Relaxed structures: LiNbS2

Biaxial strain was applied to LiNbS2 in the (0001) plane. Positive strain is tensile. The atoms and the rest of the lattice relaxed, so that the only stress is the imposed one.

LiNbS2 (P-6m2), -0.5% biaxial strain in the (0001) plane, relaxed in PBEsol (VASP):
{"group": "P-6m2", "cell": {"a": 3.27, "c": 26.758}, "sites": [["Li", "1a", 0, 0, 0], ["Li", "1b", 0, 0, 0.5], ["Li", "2g", 0, 0, 0.1205], ["Nb", "2g", 0, 0, 0.2526], ["Nb", "2g", 0, 0, 0.3751], ["S", "2h", "1/3", "2/3", 0.0656], ["S", "2h", "1/3", "2/3", 0.4344], ["S", "2i", "2/3", "1/3", 0.1935], ["S", "2i", "2/3", "1/3", 0.3122]]}

LiNbS2 (P-6m2), -1% biaxial strain in the (0001) plane, relaxed in PBEsol (VASP):
{"group": "P-6m2", "cell": {"a": 3.254, "c": 26.843}, "sites": [["Li", "1a", 0, 0, 0], ["Li", "1b", 0, 0, 0.5], ["Li", "2g", 0, 0, 0.1206], ["Nb", "2g", 0, 0, 0.2524], ["Nb", "2g", 0, 0, 0.3751], ["S", "2h", "1/3", "2/3", 0.0655], ["S", "2h", "1/3", "2/3", 0.4345], ["S", "2i", "2/3", "1/3", 0.1932], ["S", "2i", "2/3", "1/3", 0.3121]]}

LiNbS2 (P-6m2), -1.5% biaxial strain in the (0001) plane, relaxed in PBEsol (VASP):
{"group": "P-6m2", "cell": {"a": 3.237, "c": 26.93}, "sites": [["Li", "1a", 0, 0, 0], ["Li", "1b", 0, 0, 0.5], ["Li", "2g", 0, 0, 0.1207], ["Nb", "2g", 0, 0, 0.2521], ["Nb", "2g", 0, 0, 0.3751], ["S", "2h", "1/3", "2/3", 0.0654], ["S", "2h", "1/3", "2/3", 0.4346], ["S", "2i", "2/3", "1/3", 0.193], ["S", "2i", "2/3", "1/3", 0.312]]}

LiNbS2 (P-6m2), -1.5% biaxial strain in the (0001) plane, other dimensions held, relaxed in PBEsol (VASP):
{"group": "P-6m2", "cell": {"a": 3.237, "c": 26.68}, "sites": [["Li", "1a", 0, 0, 0], ["Li", "1b", 0, 0, 0.5], ["Li", "2g", 0, 0, 0.1206], ["Nb", "2g", 0, 0, 0.2512], ["Nb", "2g", 0, 0, 0.3749], ["S", "2h", "1/3", "2/3", 0.0653], ["S", "2h", "1/3", "2/3", 0.4348], ["S", "2i", "2/3", "1/3", 0.1916], ["S", "2i", "2/3", "1/3", 0.3115]]}
